Relaxed structures: BiGaO3

In BiGaO3, every Ga atom was replaced by Sc, In or Lu. Each began in the structure of BiGaO3, and the atoms and the lattice relaxed within its symmetry.

BiGaO3 (R3c), relaxed in r2SCAN:
{"group": "R3c", "cell": {"a": 5.528, "c": 13.743}, "sites": [["Bi", "6a", 0, 0, 0.4983], ["Ga", "6a", 0, 0, 0.2755], ["O", "18b", 0.0175, 0.4507, 0.0438]]}

BiScO3 (R3c), relaxed in r2SCAN:
{"group": "R3c", "cell": {"a": 5.756, "c": 14.421}, "sites": [["Bi", "6a", 0, 0, 0.4904], ["O", "18b", 0.0256, 0.4346, 0.0464], ["Sc", "6a", 0, 0, 0.2756]]}

BiLuO3 (R3c), relaxed in r2SCAN:
{"group": "R3c", "cell": {"a": 5.955, "c": 14.894}, "sites": [["Bi", "6a", 0, 0, 0.0146], ["Lu", "6a", 0, 0, 0.2267], ["O", "18b", 0.0925, 0.3703, 0.2845]]}

BiScO3 (R3c), held on the lattice of BiGaO3, relaxed in r2SCAN:
{"group": "R3c", "cell": {"a": 5.528, "c": 13.744}, "sites": [["Bi", "6a", 0, 0, 0.0021], ["O", "18b", 0.0246, 0.4236, 0.0428], ["Sc", "6a", 0, 0, 0.2747]]}

BiScO3 (R3c), held on the lattice of BiGaO3, relaxed in PBEsol:
{"group": "R3c", "cell": {"a": 5.521, "c": 13.675}, "sites": [["Bi", "6a", 0, 0, 0.0034], ["O", "18b", 0.0239, 0.4227, 0.0424], ["Sc", "6a", 0, 0, 0.2747]]}
